Relaxed structures: SnReS4

In SnReS4, one S atom in 16 (next to 3 Re) was replaced by Cl, Se or Sb. All runs used one cell of 24 atoms, in which the atoms and the lattice relaxed.

Cl substituting for S (next to 3 Re) in SnReS4 (P-6m2), 1 in 16, relaxed in PBE+D3(BJ) (VASP):
{"group": "P3m1", "cell": {"a": 6.84, "c": 11.755}, "sites": [["Cl", "1a", 0, 0, 0.3633], ["Re", "1b", "1/3", "2/3", 0.4948], ["Re", "3d", 0.3506, 0.1753, 0.5078], ["S", "1a", 0, 0, 0.6161], ["S", "1b", "1/3", "2/3", 0.1373], ["S", "1b", "1/3", "2/3", 0.8582], ["S", "3d", 0.002, 0.501, 0.6241], ["S", "3d", 0.3314, 0.1657, 0.8591], ["S", "3d", 0.3363, 0.1681, 0.1384], ["S", "3d", 0.5008, 0.0015, 0.3828], ["Sn", "1a", 0, 0, 0.0012], ["Sn", "3d", 0.5002, 0.0004, 0.9976]]}
